Relaxed structures: Gd2Co2B3C

Hydrostatic pressure was applied to Gd2Co2B3C. The atoms and the lattice relaxed at each pressure.

Gd2Co2B3C (P1), spin-polarized, relaxed in HSE06:
8
Lattice="2.6814 -2.693 0.0512 2.706 2.7167 0.008 -1.474 -0.0643 7.4741" pbc="T T T"
Gd 2.677 -2.298 0.094
C 2.674 0.341 0.537
B 3.285 1.012 1.707
Co 1.924 -0.327 2.308
Gd 1.892 2.342 3.8
B 1.904 -0.345 4.252
B 2.602 -1.089 5.498
Co 1.248 0.258 6.13

Gd2Co2B3C (P1), at 1.5 GPa, spin-polarized, relaxed in PBEsol:
8
Lattice="2.6445 -2.6496 0.0761 2.6837 2.6885 0.0512 -1.3604 -0.0451 7.1742" pbc="T T T"
Gd 2.656 -2.324 0.139
C 2.653 0.328 0.545
B 3.295 0.998 1.733
Co 1.922 -0.365 2.21
Gd 1.965 2.366 3.678
B 1.908 -0.279 4.1
B 2.651 -1.034 5.385
Co 1.268 0.329 5.861

Gd2Co2B3C (P1), at 1.5 GPa, spin-polarized, relaxed in r2SCAN:
8
Lattice="2.6675 -2.6742 0.0678 2.7112 2.717 0.0245 -1.422 -0.0705 7.2447" pbc="T T T"
Gd 2.692 -2.338 0.128
C 2.684 0.348 0.53
B 3.326 1.003 1.711
Co 1.948 -0.366 2.24
Gd 1.942 2.348 3.692
B 1.889 -0.292 4.129
B 2.624 -1.063 5.408
Co 1.231 0.315 5.891

Gd2Co2B3C (P1), at 1.5 GPa, spin-polarized, relaxed in HSE06:
8
Lattice="2.6663 -2.6788 0.0509 2.6976 2.7092 0.0063 -1.4701 -0.0678 7.4467" pbc="T T T"
Gd 2.662 -2.288 0.094
C 2.662 0.342 0.535
B 3.27 1.015 1.707
Co 1.914 -0.322 2.296
Gd 1.887 2.333 3.784
B 1.89 -0.339 4.232
B 2.589 -1.085 5.475
Co 1.242 0.256 6.107

Gd2Co2B3C (P1), at 3 GPa, spin-polarized, relaxed in PBEsol:
8
Lattice="2.6334 -2.6388 0.0766 2.674 2.6792 0.0512 -1.3541 -0.0461 7.1616" pbc="T T T"
Gd 2.644 -2.315 0.14
C 2.643 0.327 0.544
B 3.283 0.997 1.731
Co 1.914 -0.361 2.207
Gd 1.957 2.359 3.672
B 1.9 -0.276 4.092
B 2.642 -1.031 5.374
Co 1.267 0.326 5.852

Gd2Co2B3C (P1), at 3 GPa, spin-polarized, relaxed in r2SCAN:
8
Lattice="2.6572 -2.6635 0.0681 2.7016 2.707 0.0258 -1.4143 -0.0693 7.2253" pbc="T T T"
Gd 2.68 -2.329 0.128
C 2.673 0.346 0.53
B 3.314 1.001 1.71
Co 1.94 -0.364 2.234
Gd 1.937 2.342 3.682
B 1.883 -0.29 4.118
B 2.617 -1.057 5.395
Co 1.23 0.314 5.876

Gd2Co2B3C (P1), at 3 GPa, spin-polarized, relaxed in HSE06:
8
Lattice="2.6533 -2.6665 0.051 2.6889 2.7011 0.0052 -1.4657 -0.0706 7.4224" pbc="T T T"
Gd 2.649 -2.28 0.095
C 2.652 0.342 0.533
B 3.258 1.014 1.704
Co 1.907 -0.319 2.288
Gd 1.88 2.325 3.768
B 1.879 -0.335 4.216
B 2.578 -1.081 5.457
Co 1.235 0.254 6.086

Gd2Co2B3C (P1), at 6 GPa, spin-polarized, relaxed in PBEsol:
8
Lattice="2.6123 -2.6185 0.0776 2.656 2.6618 0.0513 -1.3421 -0.048 7.1378" pbc="T T T"
Gd 2.622 -2.299 0.14
C 2.624 0.325 0.543
B 3.259 0.994 1.729
Co 1.9 -0.354 2.202
Gd 1.943 2.344 3.66
B 1.886 -0.272 4.077
B 2.625 -1.027 5.354
Co 1.264 0.319 5.835

Gd2Co2B3C (P1), at 6 GPa, spin-polarized, relaxed in r2SCAN:
8
Lattice="2.6387 -2.6443 0.0682 2.6838 2.6886 0.0287 -1.4002 -0.0659 7.1882" pbc="T T T"
Gd 2.659 -2.313 0.127
C 2.653 0.34 0.529
B 3.292 0.997 1.708
Co 1.927 -0.361 2.222
Gd 1.929 2.333 3.664
B 1.872 -0.285 4.096
B 2.605 -1.047 5.372
Co 1.229 0.313 5.848

Gd2Co2B3C (P1), at 6 GPa, spin-polarized, relaxed in HSE06:
8
Lattice="2.6298 -2.6439 0.0514 2.6724 2.6855 0.004 -1.4559 -0.0746 7.3782" pbc="T T T"
Gd 2.626 -2.265 0.095
C 2.632 0.34 0.53
B 3.236 1.014 1.7
Co 1.894 -0.314 2.274
Gd 1.869 2.311 3.741
B 1.859 -0.326 4.189
B 2.559 -1.075 5.423
Co 1.226 0.251 6.048
